Relaxed structures: YGa2

In YGa2, every Y atom was replaced by Sr or La. Each began in the structure of YGa2, and the atoms and the lattice relaxed within its symmetry.

SrGa2 (P6/mmm), relaxed in PBEsol (VASP):
{"group": "P6/mmm", "cell": {"a": 4.297, "c": 4.69}, "sites": [["Ga", "2d", "1/3", "2/3", 0.5], ["Sr", "1a", 0, 0, 0]]}

SrGa2 (P6/mmm), relaxed in PBE (GPAW):
{"group": "P6/mmm", "cell": {"a": 4.39, "c": 4.785}, "sites": [["Ga", "2d", "1/3", "2/3", 0.5], ["Sr", "1a", 0, 0, 0]]}
